Relaxed structures: Sn2GeSeTe2

In Sn2GeSeTe2, every Ge atom was replaced by Zn, Cd, Hg or Pb. Each began in the structure of Sn2GeSeTe2, and the atoms and the lattice relaxed within its symmetry.

Sn2GeSeTe2 (P3m1), relaxed in PBE:
{"group": "P3m1", "cell": {"a": 4.338, "c": 11.011}, "sites": [["Ge", "1a", 0, 0, 0.5002], ["Se", "1c", "2/3", "1/3", 0.6683], ["Sn", "1b", "1/3", "2/3", 0.8], ["Sn", "1c", "2/3", "1/3", 0.1612], ["Te", "1a", 0, 0, 0.0042], ["Te", "1b", "1/3", "2/3", 0.3661]]}

Sn2CdSeTe2 (P3m1), held on the lattice of Sn2GeSeTe2, relaxed in PBE:
{"group": "P3m1", "cell": {"a": 4.336, "c": 11.049}, "sites": [["Cd", "1a", 0, 0, 0.5275], ["Se", "1c", "2/3", "1/3", 0.6438], ["Sn", "1b", "1/3", "2/3", 0.8215], ["Sn", "1c", "2/3", "1/3", 0.1789], ["Te", "1a", 0, 0, 0.9855], ["Te", "1b", "1/3", "2/3", 0.343]]}
